Relaxed structures: PtSi2O4

A uniaxial stress strained PtSi2O4 along [100]. Positive strain is tensile. The atoms and the rest of the lattice relaxed, so that the only stress is the imposed one.

PtSi2O4 (P21/c), -1% uniaxial strain along [100], relaxed in r2SCAN+rVV10 (VASP):
{"group": "P2_1/c", "cell": {"a": 4.625, "b": 5.691, "c": 6.214, "beta": 116.51}, "sites": [["O", "4e", 0.0256, 0.0084, 0.6841], ["O", "4e", 0.4179, 0.6842, 0.6695], ["Pt", "2a", 0, 0, 0], ["Si", "4e", 0.3334, 0.5183, 0.0938]]}

PtSi2O4 (P21/c), -1% uniaxial strain along [100], relaxed in rev-vdW-DF2 (VASP):
{"group": "P2_1/c", "cell": {"a": 4.656, "b": 5.735, "c": 6.242, "beta": 116.42}, "sites": [["O", "4e", 0.0254, 0.009, 0.6847], ["O", "4e", 0.4164, 0.6836, 0.6669], ["Pt", "2a", 0, 0, 0], ["Si", "4e", 0.3336, 0.5176, 0.0941]]}

PtSi2O4 (P21/c), -2% uniaxial strain along [100], relaxed in r2SCAN+rVV10 (VASP):
{"group": "P2_1/c", "cell": {"a": 4.578, "b": 5.7, "c": 6.212, "beta": 115.92}, "sites": [["O", "4e", 0.0241, 0.0086, 0.6836], ["O", "4e", 0.4186, 0.6842, 0.6698], ["Pt", "2a", 0, 0, 0], ["Si", "4e", 0.334, 0.519, 0.0946]]}

PtSi2O4 (P21/c), -2% uniaxial strain along [100], relaxed in rev-vdW-DF2 (VASP):
{"group": "P2_1/c", "cell": {"a": 4.609, "b": 5.746, "c": 6.241, "beta": 115.86}, "sites": [["O", "4e", 0.0239, 0.0092, 0.6842], ["O", "4e", 0.4172, 0.6837, 0.6672], ["Pt", "2a", 0, 0, 0], ["Si", "4e", 0.3343, 0.5183, 0.095]]}

PtSi2O4 (P21/c), -3% uniaxial strain along [100], relaxed in r2SCAN+rVV10 (VASP):
{"group": "P2_1/c", "cell": {"a": 4.532, "b": 5.709, "c": 6.212, "beta": 115.35}, "sites": [["O", "4e", 0.0225, 0.0089, 0.6831], ["O", "4e", 0.4193, 0.6842, 0.6702], ["Pt", "2a", 0, 0, 0], ["Si", "4e", 0.3347, 0.5197, 0.0955]]}

PtSi2O4 (P21/c), -3% uniaxial strain along [100], relaxed in rev-vdW-DF2 (VASP):
{"group": "P2_1/c", "cell": {"a": 4.562, "b": 5.756, "c": 6.24, "beta": 115.3}, "sites": [["O", "4e", 0.0223, 0.0093, 0.6837], ["O", "4e", 0.4179, 0.6837, 0.6675], ["Pt", "2a", 0, 0, 0], ["Si", "4e", 0.335, 0.5191, 0.0959]]}

PtSi2O4 (P21/c), -3% uniaxial strain along [100], other dimensions held, relaxed in r2SCAN+rVV10 (VASP):
{"group": "P2_1/c", "cell": {"a": 4.532, "b": 5.683, "c": 6.178, "beta": 116.38}, "sites": [["O", "4e", 0.0246, 0.0066, 0.6842], ["O", "4e", 0.4209, 0.6857, 0.6701], ["Pt", "2a", 0, 0, 0], ["Si", "4e", 0.3356, 0.5175, 0.095]]}

PtSi2O4 (P21/c), -3% uniaxial strain along [100], other dimensions held, relaxed in rev-vdW-DF2 (VASP):
{"group": "P2_1/c", "cell": {"a": 4.562, "b": 5.726, "c": 6.207, "beta": 116.28}, "sites": [["O", "4e", 0.0243, 0.0072, 0.6847], ["O", "4e", 0.4195, 0.6851, 0.6672], ["Pt", "2a", 0, 0, 0], ["Si", "4e", 0.336, 0.5167, 0.0955]]}
